Crystal record: CrOsO5 (C2/c)

The starting structure is that of PReO5 (C2/c), with P replaced by Cr, and Re replaced by Os.

VASP relaxed the atoms and the lattice in PBE+U, with PBE PAW potentials (O, Cr_pv, Os), a 520 eV cutoff, Gaussian smearing of 0.05 eV, U = 3.7 eV on Cr d and 3×3×4 k-points along the computed cell's own vectors. r2SCAN was run once at that geometry, with no U, from the same starting spins. Its potential for Cr has the 3p shell in the core. The spins are collinear and spin–orbit coupling is left out, so no moment has an orbital part. An atom's moment is the part within a sphere round it, so the atoms' moments needn't add up to the cell's. In a test, such moments on V to Ni lay typically 0.2 to 0.4 μB from measured ordered moments. In a test, a search of spin orders like the one below ended with antiparallel spins for three in four known antiferromagnets, and with parallel ones for seven in eight ferromagnets.

Computing times, on virtual CPUs of a shared Intel Xeon server
Method | k-points | Work | Runs | Total CPU time
PBE+U (VASP) | 3×3×4 | 1 cell of 28 atoms, relaxed | 9 | 6.8 h
r2SCAN (VASP) | 3×3×4 | 1 cell of 28 atoms, fixed geometry | 1 | 1.7 h
A total includes any relaxation, mostly from another method's geometry, and further runs for band edges, spin states, other properties or references, whose cells and meshes can differ.

In a metal, r2SCAN tends to overstate moments. The PBE+U formation energy is against the pure elements, each relaxed by the same method but with no U on Cr. It includes the fitted corrections of Wang et al. (2021) that the Materials Project uses: −0.687 eV for each O and −1.999 eV for each Cr. In a test on known compounds, such values lay typically 0.05 eV per atom from measured enthalpies, and over 0.18 in one case of ten. It doesn't show whether the crystal is stable against other compounds.

Net spin moment of the 28-atom cell: PBE+U gives 0.00 μB, r2SCAN gives 0.01 μB
Formation energy: PBE+U gives −1.583 eV/atom
Volume: PBE+U gives 16.00 Å³ per atom

In PBE+U the state given has antiparallel spins that cancel, and no gap or one of under 0.1 eV. Its spins started with sizes of 4 μB on Cr. The crystal was first relaxed from a start with parallel spins, and two other patterns of signs were then tried at that geometry. The lower lay 16 meV per atom of Cr below the first state, so it was relaxed in its turn and is the one given. The first had parallel spins, with a net moment of 8.97 μB for this cell. An order that wasn't tried may lie lower. The relaxation kept the symmetry of the atoms and their starting spins. Any distortions of under 0.02 Å were then averaged out.

The crystal is monoclinic (C2/c). Its 28-atom cell in fractional coordinates:
a, b, c = 9.154, 9.154, 5.348 Å; α, β, γ = 90.31°, 90.31°, 88.33°
O 0.9528 0.3062 0.0757
O 0.6938 0.0472 0.4243
O 0.0472 0.6938 0.9243
O 0.3062 0.9528 0.5757
O 0.3473 0.6527 0.75
O 0.6527 0.3473 0.25
O 0.8293 0.5958 0.2133
O 0.4042 0.1707 0.2867
O 0.1707 0.4042 0.7867
O 0.5958 0.8293 0.7133
O 0.3685 0.9057 0.0905
O 0.0943 0.6315 0.4095
O 0.6315 0.0943 0.9095
O 0.9057 0.3685 0.5905
O 0.0853 0.9147 0.25
O 0.9147 0.0853 0.75
O 0.1344 0.1746 0.4753
O 0.8254 0.8656 0.0247
O 0.8656 0.8254 0.5247
O 0.1746 0.1344 0.9753
Cr 0.5952 0.1625 0.2183
Cr 0.8375 0.4048 0.2817
Cr 0.4048 0.8375 0.7817
Cr 0.1625 0.5952 0.7183
Os 0.2429 0.0434 0.2649
Os 0.9566 0.7571 0.2351
Os 0.7571 0.9566 0.7351
Os 0.0434 0.2429 0.7649

Spin moments in μB, in the same order of atoms:
PBE+U: −0.07 −0.07 0.07 0.07 0.10 −0.10 −0.09 −0.09 0.09 0.09 0.06 0.06 −0.06 −0.06 −0.02 0.02 0.00 0.00 0.00 0.00 1.98 1.98 −1.98 −1.98 0.00 0.00 0.00 0.00
r2SCAN: −0.05 −0.05 0.05 0.05 0.07 −0.07 −0.09 −0.09 0.09 0.09 0.05 0.05 −0.05 −0.05 −0.03 0.03 0.00 0.00 0.00 0.00 1.68 1.68 −1.68 −1.68 −0.10 −0.10 0.10 0.10